Orthorhombic Ca2AgZn2 from first principles

This crystal was derived from Ca2PdZn2 (Immm) by replacing Pd by Ag.

How was it computed?
The geometry is from r2SCAN (500 eV cutoff) under symmetry constraints. Values from PBEsol follow a separate relaxation.

Computing times, on virtual CPUs of a shared AMD EPYC server
Method | k-points | One run
r2SCAN | 10×10×10 | 66 s on 1 CPU
PBEsol | 10×10×10 | 55 s on 1 CPU
One run is the wall time to compute the 5-atom cell from scratch, at fixed geometry with those k-points, plus any analysis of its bands, orbitals and charges, which differs between methods.

The plasma energy is the unscreened one, from the bands' slopes on the Fermi surface, which was sampled on a fine grid of its own, and not on the k-mesh. It is not the plasmon's energy, which is shifted by transitions between bands. Among metals that have been measured, Drude fits to optical data mostly come within 10% of such values for simple and noble metals. They are up to about 40% lower for transition metals and their compounds, and lower still for strongly correlated ones. The mean over directions is a root mean square. The resistivity is only the part that phonons cause in a perfect, ordered crystal, by the Boltzmann equation with harmonic phonons and no thermal expansion. In tests, half of 74 compounds measured 1.1 to 2 times r2SCAN's value, or 1.2 to 2.1 times PBEsol's, in part from their defects. A quarter measured more, carbides often several times as much, and a few about a third less than was computed. The mean over directions is the inverse of the mean conductivity, and is near a polycrystal's value.

Where are the atoms?
The crystal is orthorhombic (Immm). Its primitive cell in POSCAR format:
Ca2AgZn2
1.0
-2.3405 2.6019 4.7127
2.3405 -2.6019 4.7127
2.3405 2.6019 -4.7127
Ca Zn Ag
2 2 1
Direct
0.3061 0.3061 0
0.6939 0.6939 0
0.2561 0 0.2561
0.7439 0 0.7439
0 0.5 0.5

What is known of its stability?
At 0 K, r2SCAN finds no imaginary vibration in a supercell of 320 atoms.

What does the calculation predict?
Method | Formation energy (eV/atom) | Volume per atom (Å³) | Resistivity from phonons at 300 K (mean over directions), in μΩ cm | Drude plasma energy (mean over directions), in eV
r2SCAN | −0.282 | 22.96 | 15.4 | 5.05
PBEsol | −0.273 | 22.29 | 15.3 | 5.08

It has no band gap in r2SCAN.